Relaxed structures: In4AlP2As3

One point defect at a time was put into In4AlP2As3: Al-on-P antisite (next to 1 Al and 3 In); In vacancy (site 1 of 4). The perfect cell has 30 atoms. Its lattice was held, and the atoms relaxed.

A neutral Al-on-P antisite (next to 1 Al and 3 In) in In4AlP2As3 (Cm), 30-atom cell, relaxed in r2SCAN (VASP):
30
Lattice="6.2959 -3.635 0.0001 6.2957 3.6345 0.0001 -2.0984 1.2115 17.1798" pbc="T T T"
In 2.106 -1.156 0.625
In 6.251 -1.246 0.625
In 4.252 2.391 0.632
As 2.097 -1.193 3.286
As 6.279 -1.22 3.287
As 4.215 2.413 3.288
In 2.098 1.23 4.225
In 6.313 1.201 4.231
In 10.476 1.202 4.225
As 2.098 1.215 6.865
As 6.301 1.208 6.87
As 10.49 1.21 6.866
In 0 0.001 7.8
In 4.196 -0.001 7.8
In 8.397 -0.002 7.815
As 4.201 0.006 10.435
As 8.383 0.006 10.444
As 6.292 3.629 10.435
In 2.102 -1.204 11.385
In 6.291 -1.219 11.385
In 4.189 2.428 11.385
P 2.104 -1.208 13.953
P 6.295 -1.218 13.953
P 4.188 2.428 13.952
Al 6.292 1.214 14.468
Al 2.098 1.213 14.647
Al 10.492 1.211 14.647
P 2.104 1.211 16.996
P 10.497 1.207 16.996
Al 6.3 1.209 17.066

A neutral Al-on-P antisite (next to 1 Al and 3 In) in In4AlP2As3 (Cm), 30-atom cell, relaxed in PBEsol (VASP):
30
Lattice="6.2795 -3.6255 -0.0004 6.2799 3.6262 -0.0002 -2.0939 1.2089 17.1166" pbc="T T T"
In 6.231 -1.245 0.611
In 2.1 -1.148 0.611
In 4.247 2.383 0.617
As 2.09 -1.191 3.263
As 6.263 -1.214 3.263
As 4.202 2.409 3.265
In 2.092 1.227 4.204
In 6.296 1.2 4.211
In 10.449 1.201 4.204
As 2.092 1.213 6.837
As 6.285 1.206 6.842
As 10.462 1.208 6.837
In 0 0.002 7.773
In 4.185 0 7.773
In 8.375 -0.001 7.79
As 4.189 0.007 10.4
As 8.361 0.007 10.41
As 6.276 3.621 10.4
In 2.096 -1.2 11.351
In 6.274 -1.214 11.351
In 4.179 2.422 11.352
P 2.097 -1.206 13.909
P 6.279 -1.213 13.909
P 4.178 2.422 13.909
Al 6.276 1.211 14.416
Al 2.093 1.21 14.589
Al 10.465 1.209 14.589
P 2.098 1.208 16.94
P 10.469 1.206 16.939
Al 6.283 1.207 17.014

A neutral In vacancy (site 1 of 4) in In4AlP2As3 (Cm), 30-atom cell, spin-polarized, relaxed in r2SCAN (VASP):
29
Lattice="6.2959 -3.635 0.0001 6.2957 3.6345 0.0001 -2.0984 1.2115 17.1798" pbc="T T T"
In 6.392 -1.138 0.677
In 8.378 2.302 0.677
As 4.236 2.4 2.872
As 6.303 -1.212 3.323
As 8.399 2.417 3.323
In 10.503 1.055 4.132
In 2.239 1.281 4.132
In 6.205 1.264 4.187
As 2.098 1.225 6.806
As 6.275 1.223 6.844
As 10.481 1.205 6.806
In -0.005 0.017 7.798
In 4.18 -0.004 7.798
In 8.39 0.002 7.803
As -0.025 0.022 10.441
As 4.166 0.011 10.441
As 8.365 0.017 10.452
In 2.068 -1.193 11.434
In 6.265 -1.195 11.434
In 4.177 2.435 11.424
P 2.061 -1.186 14.007
P 6.255 -1.192 14.008
P 4.167 2.44 13.996
Al 6.272 1.225 14.74
Al 10.438 1.215 14.658
Al 2.068 1.258 14.657
P 4.294 -2.358 17.006
P 2.091 1.095 17.006
P 6.467 1.112 17.069

A neutral In vacancy (site 1 of 4) in In4AlP2As3 (Cm), 30-atom cell, spin-polarized, relaxed in PBEsol (VASP) (doubtful):
29
Lattice="6.2795 -3.6255 -0.0004 6.2799 3.6262 -0.0002 -2.0939 1.2089 17.1166" pbc="T T T"
In 2.1 -1.208 0.579
In 6.283 -1.214 0.579
As 4.187 2.417 2.688
As 2.095 -1.208 3.262
As 6.28 -1.21 3.262
In 10.466 1.045 4.072
In 2.236 1.291 4.072
In 6.14 1.289 4.07
As 2.107 1.222 6.758
As 6.267 1.216 6.756
As 10.462 1.19 6.757
In 0.006 0.004 7.756
In 4.187 -0.007 7.756
In 8.366 0.005 7.772
As 0.001 0.006 10.405
As 4.182 -0.003 10.404
As 8.364 0.006 10.424
In 2.09 -1.198 11.434
In 6.269 -1.211 11.434
In 4.19 2.415 11.419
P 2.092 -1.196 13.995
P 6.268 -1.213 13.995
P 4.196 2.412 13.984
Al 2.093 1.235 14.705
Al 6.299 1.198 14.707
Al 10.443 1.197 14.705
P 6.425 1.125 17.068
P 2.098 1.377 17.066
P 4.043 4.746 17.066
